RbSrCl3 (Cmcm)

This crystal was modelled from CsSrCl3 (P21; itself made from CsSrBr3 by substitution) by replacing Cs by Rb.

The geometry is from PBE (Quantum ESPRESSO, 40 Ry cutoff) under symmetry constraints. Single-point runs followed with the hybrid HSE06 (VASP) and all-electron LDA (VWN) (FLEUR).

Computing times, on virtual CPUs of a shared server
Method | k-points | One run
PBE (Quantum ESPRESSO) | 6×6×2 | 5.4 min on 2 CPUs
LDA (VWN) (FLEUR) | 6×6×2 | not given
HSE06 (VASP) | 3×3×1 | not given
One run is the wall time to compute the 10-atom cell from scratch, at fixed geometry with those k-points, plus any analysis of its bands, orbitals and charges, which differs between methods.

Band gap (eV): PBE gives 5.16, HSE06 gives 6.50, LDA (VWN) gives 4.72
Formation energy (eV/atom): PBE gives −2.339
Volume per atom (Å³): PBE gives 33.42
Mean static permittivity: PBE gives 7.1
Bulk modulus (GPa): PBE gives 18
Long-wavelength refractive index: PBE gives 1.59
Shear modulus (GPa): PBE gives 7
Debye temperature from elasticity (K): PBE gives 169

In PBE the gap is direct.

At 0 K, PBE finds no imaginary vibration at the zone centre.

The crystal is orthorhombic (Cmcm). Its primitive cell in POSCAR format:
RbSrCl3
1.0
-2.169 0 -7.2074
-2.1663 0 7.2082
0 10.6948 0
Cl Sr Rb
6 2 2
Direct
0.1301 0.8699 0.7031
0.8699 0.1301 0.2031
0.1301 0.8699 0.316
0.8699 0.1301 0.816
0.5743 0.4257 0.0095
0.4257 0.5743 0.5095
0.5 0.5 0.7595
0.5 0.5 0.2595
0.2455 0.7545 0.0095
0.7545 0.2455 0.5095

Rb has 8 Cl at 3.28 to 3.68 Å; Sr has 6 Cl at 2.88 to 2.93 Å.